Relaxed structures: MnNiAs

Films of MnNiAs with (110) faces were cut to different thicknesses. Each has the bulk's composition, and bare surfaces. Indices refer to the conventional cell of the ordered crystal (F-43m). The in-plane lattice was held at the bulk's, and all atoms relaxed.

The (110) surface of MnNiAs (F-43m), 4.0 Å film, spin-polarized, relaxed in PBE (Quantum ESPRESSO):
6
Lattice="5.6408 0 0 0 3.9886 0 0 0 14.9938" pbc="T T F"
Mn 4.231 0 6.514
As 1.453 0 6.572
Ni 2.778 1.994 6.565
Ni 5.598 0 8.429
As 4.273 1.994 8.422
Mn 1.411 1.994 8.48

The (110) surface of MnNiAs (F-43m), 6.0 Å film, spin-polarized, relaxed in PBE (Quantum ESPRESSO):
9
Lattice="5.6408 0 0 0 3.9886 0 0 0 16.9876" pbc="T T F"
As 1.41 0 6.482
Mn 4.252 0 6.503
Ni 2.798 1.994 6.602
Ni 5.635 0 8.494
Mn 1.381 1.994 8.494
As 4.268 1.994 8.494
Ni 2.798 1.994 10.385
As 1.41 0 10.506
Mn 4.252 0 10.485

The (110) surface of MnNiAs (F-43m), 8.0 Å film, spin-polarized, relaxed in PBE (Quantum ESPRESSO):
12
Lattice="5.6408 0 0 0 3.9886 0 0 0 18.9815" pbc="T T F"
As 1.408 0 6.5
Mn 4.273 0 6.506
Ni 2.79 1.994 6.599
Ni 5.637 0 8.53
Mn 1.386 1.994 8.484
As 4.249 1.994 8.477
As 1.429 0 10.504
Mn 4.206 0 10.497
Ni 2.816 1.994 10.452
Ni 5.611 0 12.383
Mn 1.453 1.994 12.476
As 4.228 1.994 12.481

The (110) surface of MnNiAs (F-43m), 10.0 Å film, spin-polarized, relaxed in PBE (Quantum ESPRESSO):
15
Lattice="5.6408 0 0 0 3.9886 0 0 0 20.9753" pbc="T T F"
As 1.412 0 6.498
Mn 4.266 0 6.499
Ni 2.799 1.994 6.595
Ni 5.627 0 8.526
Mn 1.397 1.994 8.484
As 4.248 1.994 8.477
As 1.412 0 10.488
Mn 4.207 0 10.488
Ni 2.831 1.994 10.488
Ni 5.627 0 12.449
Mn 1.397 1.994 12.491
As 4.248 1.994 12.499
Ni 2.799 1.994 14.38
As 1.412 0 14.477
Mn 4.266 0 14.477
